Relaxed structures: MnFeO3

In MnFeO3, a fraction x of the Fe atoms was replaced by V. Every composition used one cell of 10 atoms with 2 of these sites, and the atoms and the lattice relaxed.

MnFeO3 (R3c), spin-polarized, not the ground state, unstable to distortion according to a learned potential, relaxed in r2SCAN (VASP):
{"group": "R3c", "cell": {"a": 5.048, "c": 13.662}, "sites": [["Fe", "6a", 0, 0, 0.358], ["Mn", "6a", 0, 0, 0.1524], ["O", "18b", 0.0159, 0.3122, 0.2465]]}

MnFeO3 (R3c), spin-polarized, not the ground state, unstable to distortion according to a learned potential, relaxed in PBEsol (GPAW):
{"group": "R3c", "cell": {"a": 4.972, "c": 13.426}, "sites": [["Fe", "6a", 0, 0, 0.1434], ["Mn", "6a", 0, 0, 0.3464], ["O", "18b", 0.0398, 0.3462, 0.4201]]}

MnVO3 (R3c), spin-polarized, unstable to distortion according to a learned potential, relaxed in PBEsol (GPAW) (doubtful: two programs disagree under PBEsol):
{"group": "R3c", "cell": {"a": 5.055, "c": 13.672}, "sites": [["Mn", "6a", 0, 0, 0.1455], ["O", "18b", 0.0388, 0.3526, 0.9181], ["V", "6a", 0, 0, 0.3501]]}
